Relaxed structures: K2ZnF4

In K2ZnF4, every K atom was replaced by Li, Cs or Tl. Each began in the structure of K2ZnF4, and the atoms and the lattice relaxed within its symmetry.

K2ZnF4 (I4/mmm), relaxed in r2SCAN (VASP):
{"group": "I4/mmm", "cell": {"a": 4.048, "c": 13.055}, "sites": [["F", "4c", 0, 0.5, 0], ["F", "4e", 0, 0, 0.1552], ["K", "4e", 0, 0, 0.3547], ["Zn", "2a", 0, 0, 0]]}

Li2ZnF4 (I4/mmm), unstable to distortion according to a learned potential, relaxed in PBEsol (VASP):
{"group": "I4/mmm", "cell": {"a": 4.001, "c": 10.427}, "sites": [["F", "4c", 0, 0.5, 0], ["F", "4e", 0, 0, 0.1881], ["Li", "4e", 0, 0, 0.3552], ["Zn", "2a", 0, 0, 0]]}

Cs2ZnF4 (I4/mmm), relaxed in PBEsol (VASP):
{"group": "I4/mmm", "cell": {"a": 4.257, "c": 14.346}, "sites": [["Cs", "4e", 0, 0, 0.3532], ["F", "4c", 0, 0.5, 0], ["F", "4e", 0, 0, 0.1383], ["Zn", "2a", 0, 0, 0]]}

Tl2ZnF4 (I4/mmm), relaxed in r2SCAN (VASP):
{"group": "I4/mmm", "cell": {"a": 4.101, "c": 13.914}, "sites": [["F", "4c", 0, 0.5, 0], ["F", "4e", 0, 0, 0.1439], ["Tl", "4e", 0, 0, 0.3512], ["Zn", "2a", 0, 0, 0]]}

Tl2ZnF4 (I4/mmm), held on the lattice of K2ZnF4, relaxed in r2SCAN (VASP):
{"group": "I4/mmm", "cell": {"a": 4.048, "c": 13.054}, "sites": [["F", "4c", 0, 0.5, 0], ["F", "4e", 0, 0, 0.1506], ["Tl", "4e", 0, 0, 0.3495], ["Zn", "2a", 0, 0, 0]]}

Tl2ZnF4 (I4/mmm), held on the lattice of K2ZnF4, relaxed in PBEsol (VASP):
{"group": "I4/mmm", "cell": {"a": 4.067, "c": 12.994}, "sites": [["F", "4c", 0, 0.5, 0], ["F", "4e", 0, 0, 0.1516], ["Tl", "4e", 0, 0, 0.3505], ["Zn", "2a", 0, 0, 0]]}
